Relaxed structures: Sc2MoO6

Films of Sc2MoO6 with (001) faces were cut to different thicknesses. Each has the bulk's composition, and bare surfaces. The in-plane lattice was held at the bulk's, and all atoms relaxed.

Sc2MoO6 (P42/mnm), relaxed in PBEsol:
{"group": "P4_2/mnm", "cell": {"a": 4.741, "c": 9.263}, "sites": [["Mo", "2a", 0, 0, 0], ["O", "4f", 0.2118, 0.7882, 0.5], ["O", "8j", 0.1903, 0.8097, 0.1532], ["Sc", "4e", 0, 0, 0.3332]]}

Sc2MoO6 (P42/mnm), relaxed in r2SCAN+D3(BJ)-ATM:
{"group": "P4_2/mnm", "cell": {"a": 4.743, "c": 9.296}, "sites": [["Mo", "2a", 0, 0, 0], ["O", "4f", 0.2125, 0.7875, 0.5], ["O", "8j", 0.19, 0.81, 0.153], ["Sc", "4e", 0, 0, 0.3332]]}

The (001) surface of Sc2MoO6 (P42/mnm), 4.6 Å film, relaxed in HSE06:
9
Lattice="4.7416 0 0 0 4.7416 0 0 0 16.0909" pbc="T T F"
Sc 2.371 2.371 6.641
O 3.818 0.924 6.69
O 0.924 3.818 6.69
Mo 0 0 8.045
O 1.413 1.413 8.045
O 3.328 3.328 8.045
O 3.818 0.924 9.401
O 0.924 3.818 9.401
Sc 2.371 2.371 9.45

The (001) surface of Sc2MoO6 (P42/mnm), 4.6 Å film, relaxed in PBEsol:
9
Lattice="4.741 0 0 0 4.741 0 0 0 16.0909" pbc="T T F"
Sc 2.371 2.371 6.634
O 3.81 0.931 6.681
O 0.931 3.81 6.681
Mo 0 0 8.045
O 1.416 1.416 8.045
O 3.325 3.325 8.045
O 3.81 0.931 9.41
O 0.931 3.81 9.41
Sc 2.371 2.371 9.457

The (001) surface of Sc2MoO6 (P42/mnm), 4.6 Å film, relaxed in r2SCAN:
9
Lattice="4.7525 0 0 0 4.7525 0 0 0 16.0909" pbc="T T F"
Sc 2.376 2.376 6.63
O 3.822 0.931 6.677
O 0.931 3.822 6.677
Mo 0 0 8.045
O 1.417 1.417 8.045
O 3.335 3.335 8.045
O 3.822 0.931 9.413
O 0.931 3.822 9.413
Sc 2.376 2.376 9.461

The (001) surface of Sc2MoO6 (P42/mnm), 4.6 Å film, relaxed in r2SCAN+D3(BJ)-ATM:
9
Lattice="4.7434 0 0 0 4.7434 0 0 0 16.0909" pbc="T T F"
Sc 2.372 2.372 6.628
O 3.814 0.929 6.676
O 0.929 3.814 6.676
Mo 0 0 8.045
O 1.414 1.414 8.045
O 3.329 3.329 8.045
O 3.814 0.929 9.415
O 0.929 3.814 9.415
Sc 2.372 2.372 9.463

The (001) surface of Sc2MoO6 (P42/mnm), 9.3 Å film, relaxed in HSE06:
18
Lattice="4.7416 0 0 0 4.7416 0 0 0 20.7223" pbc="T T F"
O 3.812 0.93 6.609
O 0.93 3.812 6.609
Sc 2.371 2.371 6.771
Mo 0 0 7.871
O 1.363 1.363 8.047
O 3.379 3.379 8.047
O 3.841 0.9 9.391
O 0.9 3.841 9.391
Sc 2.371 2.371 9.757
Sc 0 0 10.965
O 1.471 1.471 11.331
O 3.271 3.271 11.331
O 3.733 1.008 12.675
O 1.008 3.733 12.675
Mo 2.371 2.371 12.851
Sc 0 0 13.951
O 1.441 1.441 14.114
O 3.3 3.3 14.114

The (001) surface of Sc2MoO6 (P42/mnm), 9.3 Å film, relaxed in PBEsol:
18
Lattice="4.741 0 0 0 4.741 0 0 0 20.7223" pbc="T T F"
O 3.805 0.936 6.6
O 0.936 3.805 6.6
Sc 2.371 2.371 6.771
Mo 0 0 7.875
O 1.369 1.369 8.059
O 3.372 3.372 8.059
O 3.833 0.908 9.399
O 0.908 3.833 9.399
Sc 2.371 2.371 9.762
Sc 0 0 10.96
O 1.462 1.462 11.323
O 3.279 3.279 11.323
O 3.739 1.002 12.663
O 1.002 3.739 12.663
Mo 2.371 2.371 12.847
Sc 0 0 13.951
O 1.434 1.434 14.122
O 3.307 3.307 14.122

The (001) surface of Sc2MoO6 (P42/mnm), 9.3 Å film, relaxed in r2SCAN:
18
Lattice="4.7525 0 0 0 4.7525 0 0 0 20.7223" pbc="T T F"
O 3.817 0.936 6.59
O 0.936 3.817 6.59
Sc 2.376 2.376 6.753
Mo 0 0 7.866
O 1.37 1.37 8.045
O 3.383 3.383 8.045
O 3.845 0.908 9.395
O 0.908 3.845 9.395
Sc 2.376 2.376 9.753
Sc 0 0 10.969
O 1.469 1.469 11.327
O 3.284 3.284 11.327
O 3.746 1.006 12.677
O 1.006 3.746 12.677
Mo 2.376 2.376 12.856
Sc 0 0 13.969
O 1.44 1.44 14.133
O 3.312 3.312 14.133

The (001) surface of Sc2MoO6 (P42/mnm), 9.3 Å film, relaxed in r2SCAN+D3(BJ)-ATM:
18
Lattice="4.7434 0 0 0 4.7434 0 0 0 20.7223" pbc="T T F"
O 3.809 0.934 6.589
O 0.934 3.809 6.589
Sc 2.372 2.372 6.754
Mo 0 0 7.868
O 1.368 1.368 8.05
O 3.376 3.376 8.05
O 3.836 0.907 9.395
O 0.907 3.836 9.395
Sc 2.372 2.372 9.754
Sc 0 0 10.968
O 1.465 1.465 11.327
O 3.279 3.279 11.327
O 3.739 1.004 12.672
O 1.004 3.739 12.672
Mo 2.372 2.372 12.854
Sc 0 0 13.968
O 1.438 1.438 14.133
O 3.306 3.306 14.133

The (001) surface of Sc2MoO6 (P42/mnm), 13.9 Å film, relaxed in HSE06:
27
Lattice="4.7416 0 0 0 4.7416 0 0 0 25.3537" pbc="T T F"
O 3.814 0.928 6.628
O 0.928 3.814 6.628
Sc 2.371 2.371 6.723
Mo 0 0 7.906
O 1.377 1.377 8.027
O 3.364 3.364 8.027
O 3.852 0.89 9.406
O 0.89 3.852 9.406
Sc 2.371 2.371 9.653
Sc 0 0 11.076
O 1.471 1.471 11.264
O 3.27 3.27 11.264
O 3.718 1.024 12.677
Mo 2.371 2.371 12.677
O 1.024 3.718 12.677
O 1.471 1.471 14.09
O 3.27 3.27 14.09
Sc 0 0 14.278
Sc 2.371 2.371 15.7
O 3.852 0.89 15.947
O 0.89 3.852 15.947
O 1.377 1.377 17.327
O 3.364 3.364 17.327
Mo 0 0 17.448
Sc 2.371 2.371 18.631
O 3.814 0.928 18.725
O 0.928 3.814 18.725

The (001) surface of Sc2MoO6 (P42/mnm), 13.9 Å film, relaxed in PBEsol:
27
Lattice="4.741 0 0 0 4.741 0 0 0 25.3537" pbc="T T F"
O 3.807 0.934 6.625
O 0.934 3.807 6.625
Sc 2.371 2.371 6.725
Mo 0 0 7.915
O 1.382 1.382 8.04
O 3.359 3.359 8.04
O 3.844 0.897 9.421
O 0.897 3.844 9.421
Sc 2.371 2.371 9.661
Sc 0 0 11.077
O 1.463 1.463 11.258
O 3.278 3.278 11.258
O 3.727 1.014 12.677
Mo 2.371 2.371 12.677
O 1.014 3.727 12.677
O 1.463 1.463 14.095
O 3.278 3.278 14.095
Sc 0 0 14.277
Sc 2.371 2.371 15.692
O 3.844 0.897 15.933
O 0.897 3.844 15.933
O 1.382 1.382 17.314
O 3.359 3.359 17.314
Mo 0 0 17.439
Sc 2.371 2.371 18.629
O 3.807 0.934 18.729
O 0.934 3.807 18.729

The (001) surface of Sc2MoO6 (P42/mnm), 13.9 Å film, relaxed in r2SCAN:
27
Lattice="4.7525 0 0 0 4.7525 0 0 0 25.3537" pbc="T T F"
O 3.818 0.934 6.602
O 0.934 3.818 6.602
Sc 2.376 2.376 6.697
Mo 0 0 7.893
O 1.383 1.383 8.017
O 3.369 3.369 8.017
O 3.855 0.897 9.404
O 0.897 3.855 9.404
Sc 2.376 2.376 9.644
Sc 0 0 11.072
O 1.47 1.47 11.254
O 3.283 3.283 11.254
O 3.733 1.02 12.677
Mo 2.376 2.376 12.677
O 1.02 3.733 12.677
O 1.47 1.47 14.1
O 3.283 3.283 14.1
Sc 0 0 14.282
Sc 2.376 2.376 15.709
O 3.855 0.897 15.95
O 0.897 3.855 15.95
O 1.383 1.383 17.337
O 3.369 3.369 17.337
Mo 0 0 17.46
Sc 2.376 2.376 18.656
O 3.818 0.934 18.752
O 0.934 3.818 18.752

The (001) surface of Sc2MoO6 (P42/mnm), 13.9 Å film, relaxed in r2SCAN+D3(BJ)-ATM:
27
Lattice="4.7434 0 0 0 4.7434 0 0 0 25.3537" pbc="T T F"
O 3.811 0.932 6.604
O 0.932 3.811 6.604
Sc 2.372 2.372 6.701
Mo 0 0 7.898
O 1.381 1.381 8.023
O 3.363 3.363 8.023
O 3.847 0.896 9.407
O 0.896 3.847 9.407
Sc 2.372 2.372 9.648
Sc 0 0 11.073
O 1.466 1.466 11.255
O 3.278 3.278 11.255
O 3.727 1.017 12.677
Mo 2.372 2.372 12.677
O 1.017 3.727 12.677
O 1.466 1.466 14.099
O 3.278 3.278 14.099
Sc 0 0 14.28
Sc 2.372 2.372 15.706
O 3.847 0.896 15.946
O 0.896 3.847 15.946
O 1.381 1.381 17.331
O 3.363 3.363 17.331
Mo 0 0 17.455
O 3.811 0.932 18.75
Sc 2.372 2.372 18.653
O 0.932 3.811 18.75

The (001) surface of Sc2MoO6 (P42/mnm), 18.5 Å film, relaxed in HSE06:
36
Lattice="4.7416 0 0 0 4.7416 0 0 0 29.985" pbc="T T F"
O 3.814 0.928 6.619
O 0.928 3.814 6.619
Sc 2.371 2.371 6.73
Mo 0 0 7.893
O 1.374 1.374 8.028
O 3.367 3.367 8.028
O 3.849 0.892 9.397
O 0.892 3.849 9.397
Sc 2.371 2.371 9.673
Sc 0 0 11.043
O 1.471 1.471 11.277
O 3.271 3.271 11.277
O 3.723 1.018 12.663
Mo 2.371 2.371 12.71
O 1.018 3.723 12.663
O 1.476 1.476 14.103
O 3.265 3.265 14.103
Sc 0 0 14.176
Sc 2.371 2.371 15.809
O 3.847 0.894 15.882
O 0.894 3.847 15.882
Mo 0 0 17.275
O 1.353 1.353 17.322
O 3.389 3.389 17.322
O 3.842 0.9 18.708
O 0.9 3.842 18.708
Sc 2.371 2.371 18.942
Sc 0 0 20.312
O 1.478 1.478 20.588
O 3.263 3.263 20.588
O 3.745 0.997 21.957
O 0.997 3.745 21.957
Mo 2.371 2.371 22.092
Sc 0 0 23.255
O 1.443 1.443 23.366
O 3.299 3.299 23.366

The (001) surface of Sc2MoO6 (P42/mnm), 18.5 Å film, relaxed in PBEsol:
36
Lattice="4.741 0 0 0 4.741 0 0 0 29.985" pbc="T T F"
O 3.807 0.935 6.619
O 0.935 3.807 6.619
Sc 2.371 2.371 6.738
Mo 0 0 7.906
O 1.38 1.38 8.047
O 3.361 3.361 8.047
O 3.841 0.9 9.414
O 0.9 3.841 9.414
Sc 2.371 2.371 9.687
Sc 0 0 11.046
O 1.463 1.463 11.277
O 3.278 3.278 11.277
O 3.732 1.009 12.665
Mo 2.371 2.371 12.716
O 1.009 3.732 12.665
O 1.469 1.469 14.116
O 3.272 3.272 14.116
Sc 0 0 14.178
Sc 2.371 2.371 15.807
O 3.84 0.902 15.869
O 0.902 3.84 15.869
Mo 0 0 17.269
O 1.361 1.361 17.32
O 3.38 3.38 17.32
O 3.834 0.907 18.708
O 0.907 3.834 18.708
Sc 2.371 2.371 18.939
Sc 0 0 20.298
O 1.47 1.47 20.571
O 3.271 3.271 20.571
O 3.75 0.991 21.938
O 0.991 3.75 21.938
Mo 2.371 2.371 22.079
Sc 0 0 23.247
O 1.436 1.436 23.366
O 3.305 3.305 23.366

The (001) surface of Sc2MoO6 (P42/mnm), 18.5 Å film, relaxed in r2SCAN:
36
Lattice="4.7525 0 0 0 4.7525 0 0 0 29.985" pbc="T T F"
O 3.818 0.934 6.585
O 0.934 3.818 6.585
Sc 2.376 2.376 6.698
Mo 0 0 7.873
O 1.38 1.38 8.011
O 3.372 3.372 8.011
O 3.853 0.9 9.387
O 0.9 3.853 9.387
Sc 2.376 2.376 9.657
Sc 0 0 11.031
O 1.469 1.469 11.26
O 3.283 3.283 11.26
O 3.738 1.015 12.655
Mo 2.376 2.376 12.703
O 1.015 3.738 12.655
O 1.475 1.475 14.108
O 3.278 3.278 14.108
Sc 0 0 14.175
Sc 2.376 2.376 15.81
O 3.851 0.901 15.877
O 0.901 3.851 15.877
Mo 0 0 17.282
O 1.361 1.361 17.33
O 3.391 3.391 17.33
O 3.846 0.907 18.725
O 0.907 3.846 18.725
Sc 2.376 2.376 18.954
Sc 0 0 20.328
O 1.476 1.476 20.598
O 3.276 3.276 20.598
O 3.757 0.996 21.974
O 0.996 3.757 21.974
Mo 2.376 2.376 22.112
Sc 0 0 23.287
O 1.442 1.442 23.4
O 3.311 3.311 23.4

The (001) surface of Sc2MoO6 (P42/mnm), 18.5 Å film, relaxed in r2SCAN+D3(BJ)-ATM:
36
Lattice="4.7434 0 0 0 4.7434 0 0 0 29.985" pbc="T T F"
O 3.811 0.932 6.59
O 0.932 3.811 6.59
Sc 2.372 2.372 6.705
Mo 0 0 7.881
O 1.378 1.378 8.021
O 3.365 3.365 8.021
O 3.844 0.899 9.393
O 0.899 3.844 9.393
Sc 2.372 2.372 9.663
Sc 0 0 11.036
O 1.466 1.466 11.265
O 3.278 3.278 11.265
O 3.731 1.012 12.657
Mo 2.372 2.372 12.706
O 1.012 3.731 12.657
O 1.471 1.471 14.11
O 3.272 3.272 14.11
Sc 0 0 14.176
Sc 2.372 2.372 15.809
O 3.843 0.9 15.875
O 0.9 3.843 15.875
Mo 0 0 17.279
O 1.359 1.359 17.328
O 3.384 3.384 17.328
O 3.837 0.906 18.72
O 0.906 3.837 18.72
Sc 2.372 2.372 18.949
Sc 0 0 20.322
O 1.472 1.472 20.592
O 3.271 3.271 20.592
O 3.75 0.994 21.964
O 0.994 3.75 21.964
Mo 2.372 2.372 22.104
Sc 0 0 23.28
O 1.439 1.439 23.395
O 3.304 3.304 23.395
